Relaxed structures: TiPt2Cu

The amount of Ta in TiPt2Cu was varied, by putting it in place of one Ti atom in cells of 32 and 20 atoms. In each cell the atoms and the lattice relaxed.

TiPt2Cu (I4/mmm), relaxed in PBEsol (GPAW):
{"group": "I4/mmm", "cell": {"a": 3.892, "c": 7.417}, "sites": [["Cu", "2b", 0, 0, 0.5], ["Pt", "4d", 0, 0.5, 0.25], ["Ti", "2a", 0, 0, 0]]}

Ta substituting for Ti in TiPt2Cu (I4/mmm), 12.5% Ta, relaxed in r2SCAN (VASP):
{"group": "I4/mmm", "cell": {"a": 7.849, "c": 14.902}, "sites": [["Cu", "4d", 0, 0.5, 0.25], ["Cu", "4e", 0, 0, 0.2504], ["Cu", "8h", 0.2497, 0.2497, 0.5], ["Pt", "16n", 0, 0.2499, 0.375], ["Pt", "16n", 0, 0.2512, 0.1254], ["Ta", "2a", 0, 0, 0], ["Ti", "2b", 0, 0, 0.5], ["Ti", "4c", 0, 0.5, 0], ["Ti", "8f", 0.25, 0.25, 0.25]]}

Ta substituting for Ti in TiPt2Cu (I4/mmm), 12.5% Ta, relaxed in PBEsol (GPAW):
{"group": "I4/mmm", "cell": {"a": 7.788, "c": 14.902}, "sites": [["Cu", "4d", 0, 0.5, 0.25], ["Cu", "4e", 0, 0, 0.2504], ["Cu", "8h", 0.2496, 0.2496, 0.5], ["Pt", "16n", 0, 0.2499, 0.375], ["Pt", "16n", 0, 0.2512, 0.1255], ["Ta", "2a", 0, 0, 0], ["Ti", "2b", 0, 0, 0.5], ["Ti", "4c", 0, 0.5, 0], ["Ti", "8f", 0.25, 0.25, 0.25]]}

Ta substituting for Ti in TiPt2Cu (I4/mmm), 20% Ta, relaxed in r2SCAN (VASP):
{"group": "I4/m", "cell": {"a": 8.771, "c": 7.48}, "sites": [["Cu", "2b", 0, 0, 0.5], ["Cu", "8h", 0.0998, 0.3001, 0], ["Pt", "4d", 0, 0.5, 0.25], ["Pt", "16i", 0.1004, 0.7992, 0.2509], ["Ta", "2a", 0, 0, 0], ["Ti", "8h", 0.0998, 0.3003, 0.5]]}

Ta substituting for Ti in TiPt2Cu (I4/mmm), 20% Ta, relaxed in PBEsol (GPAW):
{"group": "I4/m", "cell": {"a": 8.697, "c": 7.491}, "sites": [["Cu", "2b", 0, 0, 0.5], ["Cu", "8h", 0.0998, 0.3001, 0], ["Pt", "4d", 0, 0.5, 0.25], ["Pt", "16i", 0.1004, 0.7992, 0.2511], ["Ta", "2a", 0, 0, 0], ["Ti", "8h", 0.0998, 0.3004, 0.5]]}
